Relaxed structures: Cs2Rb2NCl

In Cs2Rb2NCl, every Cl atom was replaced by Br or I. Each began in the structure of Cs2Rb2NCl, and the atoms and the lattice relaxed within its symmetry.

Cs2Rb2NBr (Pm), held on the lattice of Cs2Rb2NCl, relaxed in PBEsol (VASP):
{"group": "Pm", "cell": {"a": 8.004, "b": 5.426, "c": 10.172, "beta": 95.15}, "sites": [["Br", "1a", 0.2391, 0, 0.1196], ["Br", "1b", 0.2676, 0.5, 0.5824], ["Cs", "1a", 0.6728, 0, 0.1348], ["Cs", "1b", 0.4411, 0.5, 0.9118], ["Cs", "1b", 0.5303, 0.5, 0.329], ["Cs", "1b", 0.8392, 0.5, 0.6135], ["N", "1a", 0.7198, 0, 0.4108], ["N", "1b", 0.7762, 0.5, 0.8966], ["Rb", "1a", 0.06, 0, 0.4224], ["Rb", "1a", 0.5246, 0, 0.6158], ["Rb", "1a", 0.9292, 0, 0.854], ["Rb", "1b", 0.0001, 0.5, 0.1094]]}
